Relaxed structures: NaAgBrI

In NaAgBrI, every Na atom was replaced by Li, K, Cu or Rb. Each began in the structure of NaAgBrI, and the atoms and the lattice relaxed within its symmetry.

NaAgBrI (R3m), unstable to distortion according to a learned potential, relaxed in PBE (GPAW):
{"group": "R3m", "cell": {"a": 4.412, "c": 20.938}, "sites": [["Ag", "3a", 0, 0, 0.0003], ["Br", "3a", 0, 0, 0.249], ["I", "3a", 0, 0, 0.7408], ["Na", "3a", 0, 0, 0.5099]]}

CuAgBrI (R3m), held on the lattice of NaAgBrI, relaxed in PBE (GPAW):
{"group": "R3m", "cell": {"a": 4.412, "c": 20.938}, "sites": [["Ag", "3a", 0, 0, 0.9831], ["Br", "3a", 0, 0, 0.2141], ["Cu", "3a", 0, 0, 0.5885], ["I", "3a", 0, 0, 0.7143]]}
